Relaxed structures: Pb2MgSnSe4

A uniaxial stress strained Pb2MgSnSe4 along [010]. Positive strain is tensile. Indices refer to the conventional cell of the ordered crystal (P2/m). On the hexagonal axes of the simpler crystal in which Mg and Sn aren't told apart, [010] is of the type <11-20>. The atoms and the rest of the lattice relaxed, so that the only stress is the imposed one.

Pb2MgSnSe4 (P2/m), relaxed in SG4 (VASP):
{"group": "P2/m", "cell": {"a": 7.191, "b": 4.161, "c": 7.27, "beta": 109.22}, "sites": [["Mg", "1f", 0, 0.5, 0.5], ["Pb", "1a", 0, 0, 0], ["Pb", "1e", 0.5, 0.5, 0], ["Se", "2m", 0.2305, 0, 0.7242], ["Se", "2n", 0.2444, 0.5, 0.268], ["Sn", "1g", 0.5, 0, 0.5]]}

Pb2MgSnSe4 (P2/m), relaxed in r2SCAN+rVV10+SOC (our DFT code):
{"group": "P2/m", "cell": {"a": 7.235, "b": 4.182, "c": 7.329, "beta": 109.16}, "sites": [["Mg", "1f", 0, 0.5, 0.5], ["Pb", "1a", 0, 0, 0], ["Pb", "1e", 0.5, 0.5, 0], ["Se", "2m", 0.2303, 0, 0.7236], ["Se", "2n", 0.2444, 0.5, 0.2686], ["Sn", "1g", 0.5, 0, 0.5]]}

Pb2MgSnSe4 (P2/m), relaxed in HISS (our DFT code):
{"group": "P2/m", "cell": {"a": 7.285, "b": 4.213, "c": 7.325, "beta": 109.37}, "sites": [["Mg", "1f", 0, 0.5, 0.5], ["Pb", "1a", 0, 0, 0], ["Pb", "1e", 0.5, 0.5, 0], ["Se", "2m", 0.231, 0, 0.726], ["Se", "2n", 0.2434, 0.5, 0.2669], ["Sn", "1g", 0.5, 0, 0.5]]}

Pb2MgSnSe4 (P2/m), relaxed in LDA (SIESTA):
{"group": "P2/m", "cell": {"a": 7.206, "b": 4.165, "c": 7.27, "beta": 109.2}, "sites": [["Mg", "1f", 0, 0.5, 0.5], ["Pb", "1a", 0, 0, 0], ["Pb", "1e", 0.5, 0.5, 0], ["Se", "2m", 0.2299, 0, 0.7245], ["Se", "2n", 0.2432, 0.5, 0.2673], ["Sn", "1g", 0.5, 0, 0.5]]}

Pb2MgSnSe4 (P2/m), +0.75% uniaxial strain along [010], relaxed in r2SCAN (our DFT code):
{"group": "P2/m", "cell": {"a": 7.295, "b": 4.248, "c": 7.344, "beta": 109.36}, "sites": [["Mg", "1f", 0, 0.5, 0.5], ["Pb", "1a", 0, 0, 0], ["Pb", "1e", 0.5, 0.5, 0], ["Se", "2m", 0.2305, 0, 0.725], ["Se", "2n", 0.2425, 0.5, 0.2683], ["Sn", "1g", 0.5, 0, 0.5]]}

Pb2MgSnSe4 (P2/m), +0.75% uniaxial strain along [010], relaxed in PBEsol (our DFT code):
{"group": "P2/m", "cell": {"a": 7.206, "b": 4.206, "c": 7.27, "beta": 109.42}, "sites": [["Mg", "1f", 0, 0.5, 0.5], ["Pb", "1a", 0, 0, 0], ["Pb", "1e", 0.5, 0.5, 0], ["Se", "2m", 0.2312, 0, 0.7253], ["Se", "2n", 0.2439, 0.5, 0.2676], ["Sn", "1g", 0.5, 0, 0.5]]}

Pb2MgSnSe4 (P2/m), +0.75% uniaxial strain along [010], relaxed in r2SCAN+rVV10+SOC (our DFT code):
{"group": "P2/m", "cell": {"a": 7.223, "b": 4.213, "c": 7.316, "beta": 109.34}, "sites": [["Mg", "1f", 0, 0.5, 0.5], ["Pb", "1a", 0, 0, 0], ["Pb", "1e", 0.5, 0.5, 0], ["Se", "2m", 0.2307, 0, 0.724], ["Se", "2n", 0.244, 0.5, 0.2689], ["Sn", "1g", 0.5, 0, 0.5]]}

Pb2MgSnSe4 (P2/m), +0.75% uniaxial strain along [010], relaxed in HISS (our DFT code):
{"group": "P2/m", "cell": {"a": 7.271, "b": 4.243, "c": 7.313, "beta": 109.45}, "sites": [["Mg", "1f", 0, 0.5, 0.5], ["Pb", "1a", 0, 0, 0], ["Pb", "1e", 0.5, 0.5, 0], ["Se", "2m", 0.2316, 0, 0.7265], ["Se", "2n", 0.243, 0.5, 0.2672], ["Sn", "1g", 0.5, 0, 0.5]]}

Pb2MgSnSe4 (P2/m), +0.75% uniaxial strain along [010], relaxed in HSE06 (VASP):
{"group": "P2/m", "cell": {"a": 7.283, "b": 4.245, "c": 7.325, "beta": 109.43}, "sites": [["Mg", "1f", 0, 0.5, 0.5], ["Pb", "1a", 0, 0, 0], ["Pb", "1e", 0.5, 0.5, 0], ["Se", "2m", 0.2305, 0, 0.7252], ["Se", "2n", 0.2425, 0.5, 0.268], ["Sn", "1g", 0.5, 0, 0.5]]}

Pb2MgSnSe4 (P2/m), +1.5% uniaxial strain along [010], relaxed in r2SCAN (our DFT code):
{"group": "P2/m", "cell": {"a": 7.282, "b": 4.28, "c": 7.331, "beta": 109.52}, "sites": [["Mg", "1f", 0, 0.5, 0.5], ["Pb", "1a", 0, 0, 0], ["Pb", "1e", 0.5, 0.5, 0], ["Se", "2m", 0.231, 0, 0.7255], ["Se", "2n", 0.242, 0.5, 0.2686], ["Sn", "1g", 0.5, 0, 0.5]]}

Pb2MgSnSe4 (P2/m), +1.5% uniaxial strain along [010], relaxed in PBEsol (our DFT code):
{"group": "P2/m", "cell": {"a": 7.194, "b": 4.238, "c": 7.257, "beta": 109.61}, "sites": [["Mg", "1f", 0, 0.5, 0.5], ["Pb", "1a", 0, 0, 0], ["Pb", "1e", 0.5, 0.5, 0], ["Se", "2m", 0.2316, 0, 0.7257], ["Se", "2n", 0.2436, 0.5, 0.2678], ["Sn", "1g", 0.5, 0, 0.5]]}

Pb2MgSnSe4 (P2/m), +1.5% uniaxial strain along [010], relaxed in r2SCAN+rVV10+SOC (our DFT code):
{"group": "P2/m", "cell": {"a": 7.211, "b": 4.245, "c": 7.302, "beta": 109.51}, "sites": [["Mg", "1f", 0, 0.5, 0.5], ["Pb", "1a", 0, 0, 0], ["Pb", "1e", 0.5, 0.5, 0], ["Se", "2m", 0.2311, 0, 0.7244], ["Se", "2n", 0.2436, 0.5, 0.2692], ["Sn", "1g", 0.5, 0, 0.5]]}

Pb2MgSnSe4 (P2/m), +1.5% uniaxial strain along [010], relaxed in HISS (our DFT code):
{"group": "P2/m", "cell": {"a": 7.263, "b": 4.275, "c": 7.301, "beta": 109.57}, "sites": [["Mg", "1f", 0, 0.5, 0.5], ["Pb", "1a", 0, 0, 0], ["Pb", "1e", 0.5, 0.5, 0], ["Se", "2m", 0.2321, 0, 0.727], ["Se", "2n", 0.2423, 0.5, 0.2676], ["Sn", "1g", 0.5, 0, 0.5]]}

Pb2MgSnSe4 (P2/m), +1.5% uniaxial strain along [010], relaxed in HSE06 (VASP):
{"group": "P2/m", "cell": {"a": 7.271, "b": 4.277, "c": 7.312, "beta": 109.58}, "sites": [["Mg", "1f", 0, 0.5, 0.5], ["Pb", "1a", 0, 0, 0], ["Pb", "1e", 0.5, 0.5, 0], ["Se", "2m", 0.231, 0, 0.7257], ["Se", "2n", 0.242, 0.5, 0.2684], ["Sn", "1g", 0.5, 0, 0.5]]}

Pb2MgSnSe4 (P2/m), +2.25% uniaxial strain along [010], relaxed in r2SCAN (our DFT code):
{"group": "P2/m", "cell": {"a": 7.27, "b": 4.311, "c": 7.318, "beta": 109.67}, "sites": [["Mg", "1f", 0, 0.5, 0.5], ["Pb", "1a", 0, 0, 0], ["Pb", "1e", 0.5, 0.5, 0], ["Se", "2m", 0.2315, 0, 0.726], ["Se", "2n", 0.2415, 0.5, 0.269], ["Sn", "1g", 0.5, 0, 0.5]]}

Pb2MgSnSe4 (P2/m), +2.25% uniaxial strain along [010], relaxed in PBEsol (our DFT code):
{"group": "P2/m", "cell": {"a": 7.182, "b": 4.269, "c": 7.243, "beta": 109.79}, "sites": [["Mg", "1f", 0, 0.5, 0.5], ["Pb", "1a", 0, 0, 0], ["Pb", "1e", 0.5, 0.5, 0], ["Se", "2m", 0.232, 0, 0.726], ["Se", "2n", 0.2432, 0.5, 0.2681], ["Sn", "1g", 0.5, 0, 0.5]]}

Pb2MgSnSe4 (P2/m), +2.25% uniaxial strain along [010], relaxed in SG4 (VASP):
{"group": "P2/m", "cell": {"a": 7.155, "b": 4.254, "c": 7.23, "beta": 109.82}, "sites": [["Mg", "1f", 0, 0.5, 0.5], ["Pb", "1a", 0, 0, 0], ["Pb", "1e", 0.5, 0.5, 0], ["Se", "2m", 0.2315, 0, 0.7251], ["Se", "2n", 0.2434, 0.5, 0.2686], ["Sn", "1g", 0.5, 0, 0.5]]}

Pb2MgSnSe4 (P2/m), +2.25% uniaxial strain along [010], relaxed in r2SCAN+rVV10+SOC (our DFT code):
{"group": "P2/m", "cell": {"a": 7.199, "b": 4.276, "c": 7.289, "beta": 109.68}, "sites": [["Mg", "1f", 0, 0.5, 0.5], ["Pb", "1a", 0, 0, 0], ["Pb", "1e", 0.5, 0.5, 0], ["Se", "2m", 0.2315, 0, 0.7248], ["Se", "2n", 0.2431, 0.5, 0.2695], ["Sn", "1g", 0.5, 0, 0.5]]}

Pb2MgSnSe4 (P2/m), +2.25% uniaxial strain along [010], relaxed in HISS (our DFT code):
{"group": "P2/m", "cell": {"a": 7.259, "b": 4.307, "c": 7.291, "beta": 109.63}, "sites": [["Mg", "1f", 0, 0.5, 0.5], ["Pb", "1a", 0, 0, 0], ["Pb", "1e", 0.5, 0.5, 0], ["Se", "2m", 0.2324, 0, 0.7274], ["Se", "2n", 0.2413, 0.5, 0.2681], ["Sn", "1g", 0.5, 0, 0.5]]}

Pb2MgSnSe4 (P2/m), +2.25% uniaxial strain along [010], relaxed in HSE06 (VASP):
{"group": "P2/m", "cell": {"a": 7.263, "b": 4.308, "c": 7.301, "beta": 109.68}, "sites": [["Mg", "1f", 0, 0.5, 0.5], ["Pb", "1a", 0, 0, 0], ["Pb", "1e", 0.5, 0.5, 0], ["Se", "2m", 0.2314, 0, 0.7262], ["Se", "2n", 0.2413, 0.5, 0.2688], ["Sn", "1g", 0.5, 0, 0.5]]}

Pb2MgSnSe4 (P2/m), +2.25% uniaxial strain along [010], relaxed in LDA (SIESTA):
{"group": "P2/m", "cell": {"a": 7.172, "b": 4.259, "c": 7.23, "beta": 109.85}, "sites": [["Mg", "1f", 0, 0.5, 0.5], ["Pb", "1a", 0, 0, 0], ["Pb", "1e", 0.5, 0.5, 0], ["Se", "2m", 0.2308, 0, 0.7255], ["Se", "2n", 0.2422, 0.5, 0.268], ["Sn", "1g", 0.5, 0, 0.5]]}

Pb2MgSnSe4 (P2/m), +2.25% uniaxial strain along [010], other dimensions held, relaxed in r2SCAN (our DFT code):
{"group": "P2/m", "cell": {"a": 7.307, "b": 4.311, "c": 7.356, "beta": 109.2}, "sites": [["Mg", "1f", 0, 0.5, 0.5], ["Pb", "1a", 0, 0, 0], ["Pb", "1e", 0.5, 0.5, 0], ["Se", "2m", 0.2317, 0, 0.7263], ["Se", "2n", 0.2415, 0.5, 0.2688], ["Sn", "1g", 0.5, 0, 0.5]]}

Pb2MgSnSe4 (P2/m), +2.25% uniaxial strain along [010], other dimensions held, relaxed in PBEsol (our DFT code):
{"group": "P2/m", "cell": {"a": 7.218, "b": 4.269, "c": 7.284, "beta": 109.24}, "sites": [["Mg", "1f", 0, 0.5, 0.5], ["Pb", "1a", 0, 0, 0], ["Pb", "1e", 0.5, 0.5, 0], ["Se", "2m", 0.2323, 0, 0.7265], ["Se", "2n", 0.2431, 0.5, 0.268], ["Sn", "1g", 0.5, 0, 0.5]]}

Pb2MgSnSe4 (P2/m), +2.25% uniaxial strain along [010], other dimensions held, relaxed in r2SCAN+rVV10+SOC (our DFT code):
{"group": "P2/m", "cell": {"a": 7.235, "b": 4.276, "c": 7.329, "beta": 109.16}, "sites": [["Mg", "1f", 0, 0.5, 0.5], ["Pb", "1a", 0, 0, 0], ["Pb", "1e", 0.5, 0.5, 0], ["Se", "2m", 0.2317, 0, 0.7251], ["Se", "2n", 0.2432, 0.5, 0.2694], ["Sn", "1g", 0.5, 0, 0.5]]}

Pb2MgSnSe4 (P2/m), +2.25% uniaxial strain along [010], other dimensions held, relaxed in HISS (our DFT code):
{"group": "P2/m", "cell": {"a": 7.287, "b": 4.307, "c": 7.328, "beta": 109.35}, "sites": [["Mg", "1f", 0, 0.5, 0.5], ["Pb", "1a", 0, 0, 0], ["Pb", "1e", 0.5, 0.5, 0], ["Se", "2m", 0.2329, 0, 0.7278], ["Se", "2n", 0.242, 0.5, 0.2678], ["Sn", "1g", 0.5, 0, 0.5]]}

Pb2MgSnSe4 (P2/m), +2.25% uniaxial strain along [010], other dimensions held, relaxed in HSE06 (VASP):
{"group": "P2/m", "cell": {"a": 7.295, "b": 4.308, "c": 7.338, "beta": 109.29}, "sites": [["Mg", "1f", 0, 0.5, 0.5], ["Pb", "1a", 0, 0, 0], ["Pb", "1e", 0.5, 0.5, 0], ["Se", "2m", 0.2317, 0, 0.7265], ["Se", "2n", 0.2415, 0.5, 0.2686], ["Sn", "1g", 0.5, 0, 0.5]]}
